Relaxed structures: VCuAl

One point defect at a time was put into VCuAl: V-on-Al antisite; V vacancy; H interstitial. The perfect cell has 27 atoms. Its lattice was held, and the atoms relaxed.

VCuAl (I4mm), relaxed in PBEsol:
{"group": "I4mm", "cell": {"a": 2.691, "c": 10.702}, "sites": [["Al", "2a", 0, 0, 0.3253], ["Cu", "2a", 0, 0, 0.6662], ["V", "2a", 0, 0, 0.0008]]}

A neutral V-on-Al antisite in VCuAl (I4mm), 27-atom cell, relaxed in r2SCAN:
{"group": "I4mm", "cell": {"a": 8.136, "c": 10.656}, "sites": [["Al", "8c", 0.1653, 0.1653, 0.8194], ["Al", "8d", 0, 0.3325, 0.3245], ["Cu", "2a", 0, 0, 0.6567], ["Cu", "8c", 0.161, 0.161, 0.1716], ["Cu", "8d", 0, 0.3346, 0.6649], ["V", "2a", 0, 0, 0.3561], ["V", "2a", 0, 0, 0.9977], ["V", "8c", 0.1735, 0.1735, 0.5], ["V", "8d", 0, 0.3284, 0.9996]]}

A neutral V-on-Al antisite in VCuAl (I4mm), 27-atom cell, relaxed in PBEsol:
{"group": "I4mm", "cell": {"a": 8.074, "c": 10.702}, "sites": [["Al", "8c", 0.1658, 0.1658, 0.8209], ["Al", "8d", 0, 0.3319, 0.3253], ["Cu", "2a", 0, 0, 0.6583], ["Cu", "8c", 0.161, 0.161, 0.1697], ["Cu", "8d", 0, 0.3346, 0.6641], ["V", "2a", 0, 0, 0.356], ["V", "2a", 0, 0, 0.9975], ["V", "8c", 0.1727, 0.1727, 0.5002], ["V", "8d", 0, 0.3288, 0.9996]]}

A neutral V vacancy in VCuAl (I4mm), 27-atom cell, relaxed in r2SCAN:
{"group": "I4mm", "cell": {"a": 8.136, "c": 10.656}, "sites": [["Al", "2a", 0, 0, 0.317], ["Al", "8c", 0.1677, 0.1677, 0.8353], ["Al", "8d", 0, 0.3259, 0.318], ["Cu", "2a", 0, 0, 0.6795], ["Cu", "8c", 0.1637, 0.1637, 0.154], ["Cu", "8d", 0, 0.3247, 0.6753], ["V", "8c", 0.1604, 0.1604, 0.5001], ["V", "8d", 0, 0.3534, 0.0007]]}

A neutral V vacancy in VCuAl (I4mm), 27-atom cell, relaxed in PBEsol:
{"group": "I4mm", "cell": {"a": 8.074, "c": 10.702}, "sites": [["Al", "2a", 0, 0, 0.3173], ["Al", "8c", 0.1672, 0.1672, 0.8371], ["Al", "8d", 0, 0.3264, 0.319], ["Cu", "2a", 0, 0, 0.6787], ["Cu", "8c", 0.1636, 0.1636, 0.1529], ["Cu", "8d", 0, 0.3245, 0.6737], ["V", "8c", 0.1602, 0.1602, 0.5], ["V", "8d", 0, 0.353, 0.0008]]}

A neutral H interstitial in VCuAl (I4mm), 27-atom cell, relaxed in r2SCAN:
{"group": "I4mm", "cell": {"a": 8.136, "c": 10.656}, "sites": [["Al", "2a", 0, 0, 0.3152], ["Al", "8c", 0.1675, 0.1675, 0.8249], ["Al", "8d", 0, 0.3332, 0.323], ["Cu", "2a", 0, 0, 0.6774], ["Cu", "8c", 0.1682, 0.1682, 0.1653], ["Cu", "8d", 0, 0.3328, 0.6671], ["H", "2a", 0, 0, 0.5124], ["V", "2a", 0, 0, 0.0002], ["V", "8c", 0.1669, 0.1669, 0.4998], ["V", "8d", 0, 0.3341, 0.0001]]}

A neutral H interstitial in VCuAl (I4mm), 27-atom cell, relaxed in PBEsol:
{"group": "I4mm", "cell": {"a": 8.074, "c": 10.702}, "sites": [["Al", "2a", 0, 0, 0.3168], ["Al", "8c", 0.1673, 0.1673, 0.8258], ["Al", "8d", 0, 0.3333, 0.3242], ["Cu", "2a", 0, 0, 0.6759], ["Cu", "8c", 0.168, 0.168, 0.1645], ["Cu", "8d", 0, 0.3328, 0.6659], ["H", "2a", 0, 0, 0.5108], ["V", "2a", 0, 0, 0.0004], ["V", "8c", 0.1673, 0.1673, 0.5], ["V", "8d", 0, 0.334, 0.0003]]}
